Relaxed structures: XeF3

In XeF3, every Xe atom was replaced by Kr or Rn. Each began in the structure of XeF3, and the atoms and the lattice relaxed within its symmetry.

XeF3 (P21/c), unstable to distortion according to a learned potential, relaxed in HSE06+D3 (VASP):
{"group": "P2_1/c", "cell": {"a": 6.724, "b": 7.418, "c": 6.388, "beta": 92.31}, "sites": [["F", "4e", 0.169, 0.6786, 0.6588], ["F", "4e", 0.2361, 0.1024, 0.5323], ["F", "4e", 0.4978, 0.0895, 0.2129], ["Xe", "2a", 0, 0, 0], ["Xe", "2d", 0.5, 0, 0.5]]}

KrF3 (P21/c), relaxed in HSE06+D3 (VASP):
{"group": "P2_1/c", "cell": {"a": 6.445, "b": 7.15, "c": 6.146, "beta": 90.7}, "sites": [["F", "4e", 0.1532, 0.6817, 0.653], ["F", "4e", 0.2434, 0.1129, 0.5242], ["F", "4e", 0.4863, 0.5764, 0.287], ["Kr", "2a", 0, 0, 0], ["Kr", "2d", 0.5, 0, 0.5]]}

RnF3 (P21/c), relaxed in HSE06+D3 (VASP):
{"group": "P2_1/c", "cell": {"a": 6.814, "b": 7.453, "c": 6.426, "beta": 93.1}, "sites": [["F", "4e", 0.1793, 0.6785, 0.6688], ["F", "4e", 0.229, 0.0989, 0.5372], ["F", "4e", 0.4883, 0.0972, 0.2068], ["Rn", "2a", 0, 0, 0], ["Rn", "2d", 0.5, 0, 0.5]]}

RnF3 (P21/c), held on the lattice of XeF3, relaxed in HSE06+D3 (VASP):
{"group": "P2_1/c", "cell": {"a": 6.722, "b": 7.415, "c": 6.383, "beta": 92.34}, "sites": [["F", "4e", 0.1798, 0.6822, 0.6653], ["F", "4e", 0.2249, 0.0998, 0.537], ["F", "4e", 0.4903, 0.0955, 0.2041], ["Rn", "2a", 0, 0, 0], ["Rn", "2d", 0.5, 0, 0.5]]}
